Relaxed structures: GaSe

In a sheet of GaSe, every Se atom was replaced by S or Te. Each began in the structure of GaSe, and the atoms and the in-plane lattice relaxed within its symmetry.

A sheet of GaSe, relaxed in rSCAN (VASP):
4
Lattice="-1.8861 -3.2667 0 3.7721 0 0 0 0 17.8134" pbc="T T F"
Se 0 -2.178 6.527
Ga 1.886 -1.089 7.682
Ga 1.886 -1.089 10.132
Se 0 -2.178 11.286

A sheet of GaS, relaxed in rSCAN (VASP):
4
Lattice="-1.7958 -3.1105 0 3.5917 0 0 0 0 17.5705" pbc="T T F"
S 0 -2.074 6.498
Ga 1.796 -1.037 7.564
Ga 1.796 -1.037 10.007
S 0 -2.074 11.072

A sheet of GaS, relaxed in LDA (SIESTA):
4
Lattice="-1.7716 -3.0685 0 3.5432 0 0 0 0 17.5705" pbc="T T F"
S 0 -2.046 6.472
Ga 1.772 -1.023 7.576
Ga 1.772 -1.023 9.994
S 0 -2.046 11.099

A sheet of GaS, held on the lattice of GaSe, relaxed in rSCAN (VASP):
4
Lattice="-1.8859 -3.2664 0 3.7717 0 0 0 0 17.8134" pbc="T T F"
S 0 -2.178 6.697
Ga 1.886 -1.089 7.678
Ga 1.886 -1.089 10.135
S 0 -2.178 11.117

A sheet of GaS, held on the lattice of GaSe, relaxed in LDA (SIESTA):
4
Lattice="-1.8706 -3.24 0 3.7412 0 0 0 0 17.8134" pbc="T T F"
S 0 -2.16 6.683
Ga 1.871 -1.08 7.695
Ga 1.871 -1.08 10.118
S 0 -2.16 11.13
